Crystal record: Co2WSi3 (P-4m2)

The starting structure is that of CoSi2 (Fm-3m), with 1/4 of the Si replaced by W in one ordered arrangement.

We optimised the atoms and lattice with plane-wave HSE06 in VASP, keeping the symmetry. For comparison we relaxed it with r2SCAN (VASP), the machine-learned potential PET-OMat-S and PBEsol (VASP).

Computing times, on virtual CPUs of a shared AMD EPYC server
Method | k-points | One run
HSE06 (VASP) | 4×4×3 | not given
PBEsol (VASP) | 6×6×4 | not given
r2SCAN (VASP) | 6×6×4 | not given
r2SCAN (GPAW) | 6×6×4 | 1.9 min on 2 CPUs
PET-OMat-S | n/a | under 1 s on 1 CPU
PBEsol+DMFT (w2dynamics) | 14×14×10 | not given
One run is the wall time to compute the 6-atom cell from scratch, at fixed geometry with those k-points, plus any analysis of its bands, orbitals and charges, which differs between methods. Semilocal runs correct the energies, forces and stresses of HSE06 (VASP) for a coarse k-mesh, and a single run's time leaves them out. DMFT's k-points and times are for primitive cells, which can have fewer atoms, and one run covers its bands and all the iterations of its loop.

The properties listed below are for a state with no moment on Co. Spin-orbit coupling is left out of the properties listed below, though the crystal holds W. The HSE06 k-mesh is coarse, which can put its gap about 0.05 eV off.

The crystal is tetragonal (P-4m2). Its primitive cell in extended XYZ format, in Å:
6
Lattice="-3.8319 0 0 0 -3.8319 0 0 0 5.3944" pbc="T T T"
Si -1.916 -1.916 2.697
Si 0 0 0
Si 0 0 2.697
Co -1.916 0 4.058
Co 0 -1.916 1.336
W -1.916 -1.916 0

At 0 K, PBEsol finds no imaginary vibration at the zone centre.

Property | HSE06 | r2SCAN | PET-OMat-S | PBEsol
Band gap (eV) | 0.62 | 0.26 | n/a | 0.09
Formation energy (eV/atom) | −0.200 | −0.309 | −0.323 | −0.442
Volume per atom (Å³) | 13.20 | 13.39 | 13.67 | 13.32
Bulk modulus (GPa) | n/a | n/a | 199 | 216
Shear modulus (GPa) | n/a | n/a | 84 | 108
Debye temperature from elasticity (K) | n/a | n/a | 456 | 514
Highest TO phonon at Γ (cm⁻¹) | n/a | n/a | 386 | 408

In HSE06 the gap is indirect; the conduction edge is mainly W d. Dynamical mean-field theory (PBEsol+DMFT in w2dynamics; U = 7.3 eV and J = 0.88 eV on Co d) describes the paramagnet at 600 K. Such results depend on U and J. The paramagnet is a semimetal, or has a gap too narrow to survive at this temperature. It has no large unscreened d moment.